Tetragonal TiNi3Zn2 from first principles

The starting structure is a calculated one from the Alexandria database (agm003435761).

r2SCAN: meta-GGA DFT, gave the structure
HSE06: hybrid DFT, relaxed for itself

Computing times, on virtual CPUs of a shared AMD EPYC server
Method | k-points | One run
r2SCAN | 14×14×4 | 48 s on 1 CPU
r2SCAN+rVV10 | 14×14×4 | 28 s on 1 CPU
HSE06 | 11×11×3 | 32 s on 4 CPUs
One run is the wall time to compute the 6-atom cell from scratch, at fixed geometry with those k-points, plus any analysis of its bands, orbitals and charges, which differs between methods.

The properties listed below are for a state with no moment on Ni. The plasma energy is the unscreened one, from the bands' slopes on the Fermi surface, which was sampled on a fine grid of its own, and not on the k-mesh. It is not the plasmon's energy, which is shifted by transitions between bands. Among metals that have been measured, Drude fits to optical data mostly come within 10% of such values for simple and noble metals. They are up to about 40% lower for transition metals and their compounds, and lower still for strongly correlated ones. The mean over directions is a root mean square. The product ρλ of resistivity and mean free path follows from the Fermi surface alone, which was sampled on a fine grid of its own, and not on the k-mesh. It assumes one mean free path λ for all electrons, and gives neither ρ nor λ by itself. The smaller it is, the less resistivity a thin film's or wire's surfaces add. As a guide to real films it is rough: among metals that have been measured, fits to resistivity against thickness match it for some, and are larger for most, at times tenfold. The mean over directions is a harmonic one. HSE06 tends to make a metal's bands too wide and its moments too large, so a GGA is often nearer to measurement.

Formation energy (eV/atom): r2SCAN gives −0.297, HSE06 gives −0.283
Volume per atom (Å³): r2SCAN gives 12.11, HSE06 gives 12.33
Drude plasma energy (mean over directions), in eV: r2SCAN gives 4.71
Resistivity times mean free path, ρλ (mean over directions), in 10⁻¹⁶ Ω m²: r2SCAN gives 11.30

It has no band gap in r2SCAN, and the states at the Fermi level are mainly Ni d and Ti d. It has none in HSE06 either. The hybrid HISS in a DFT program has no result, as it relaxes the crystal to another structure.

At 0 K, PBEsol in a DFT program finds no imaginary vibration in a supercell of 300 atoms.

The crystal is tetragonal (P4/mmm). Its primitive cell in POSCAR format:
TiNi3Zn2
1.0
2.7531 0 0
0 2.7531 0
0 0 9.5841
Ti Ni Zn
1 3 2
Direct
0 0 0
0.5 0.5 0.5
0.5 0.5 0.1766
0.5 0.5 0.8234
0 0 0.3396
0 0 0.6604